Crystal record: Ca2ZrTiN4 (P4mm)

Ca2ZrTiN4 was modelled from Ba2ZrTiN4 (P4mm) by replacing Ba by Ca.

The geometry is from r2SCAN (our DFT code, 500 eV cutoff) under symmetry constraints. Single-point runs followed with the hybrid HSE06 (VASP). Values from PBEsol (our DFT code) follow a separate relaxation.

Computing times, on virtual CPUs of a shared AMD EPYC server
Method | k-points | One run
r2SCAN (our DFT code) | 6×6×3 | 24 s on 1 CPU
PBEsol (our DFT code) | 6×6×3 | 15 s on 1 CPU
r2SCAN+SOC (our DFT code) | 6×6×3 | 48 s on 1 CPU
TASK (VASP) | 6×6×3 | not given
HSE03 (VASP) | 3×3×2 | not given
HSE06 (VASP) | 3×3×2 | not given
PBEsol+DMFT (w2dynamics) | 10×10×4 | not given
One run is the wall time to compute the 8-atom cell from scratch, at fixed geometry with those k-points, plus any analysis of its bands, orbitals and charges, which differs between methods. DMFT's k-points and times are for primitive cells, which can have fewer atoms, and one run covers its bands and all the iterations of its loop.

A static permittivity above about 25 can be sensitive to the pseudopotential for Ti. Programs then differ by 10 to 40%, and two that agree can share an error.

The crystal is tetragonal (P4mm). Its primitive cell in JSON:
{"lattice_angstrom": [[-3.8593, 0.0, 0.0], [0.0, -3.8593, 0.0], [0.0, 0.0, 7.8885]], "species": ["N", "N", "N", "N", "Ti", "Zr", "Ca", "Ca"], "fractional": [[0.0, 0.0, 0.3241], [0.5, 0.5, 0.0088], [0.5, 0.0, 0.6965], [0.0, 0.5, 0.6965], [0.5, 0.5, 0.7776], [0.0, 0.0, 0.5827], [0.0, 0.0, 0.0199], [0.5, 0.5, 0.2983]]}

Property | Method and value
Band gap (eV) | r2SCAN gives 1.42, HSE06 gives 2.17, PBEsol gives 0.96
Formation energy (eV/atom) | r2SCAN gives −1.592, PBEsol gives −1.472
Volume per atom (Å³) | r2SCAN gives 14.69, PBEsol gives 14.42
Mean static permittivity | r2SCAN gives 39.4
Harmonic-mean hole mass (m_e) | r2SCAN gives 0.57, PBEsol gives 0.48
Mean electronic permittivity | r2SCAN gives 6.81

In r2SCAN the gap is direct; the valence edge is mainly N p; the conduction edge is mainly Ti d and Zr d. Dynamical mean-field theory (PBEsol+DMFT in w2dynamics; U = 4.6 eV and J = 0.57 eV on Ti d; a static U of 6 eV on N p) describes the paramagnet at 600 K. Such results depend on U and J, and a gap is typically 0.6 eV off. The paramagnet is an insulator, whose states are 2% Ti d just below the gap and 47% just above. It has a gap of about 1.8 eV and no large unscreened d moment.

At 0 K, r2SCAN finds no imaginary vibration at the zone centre, though PBEsol finds almost no stiffness against one strain.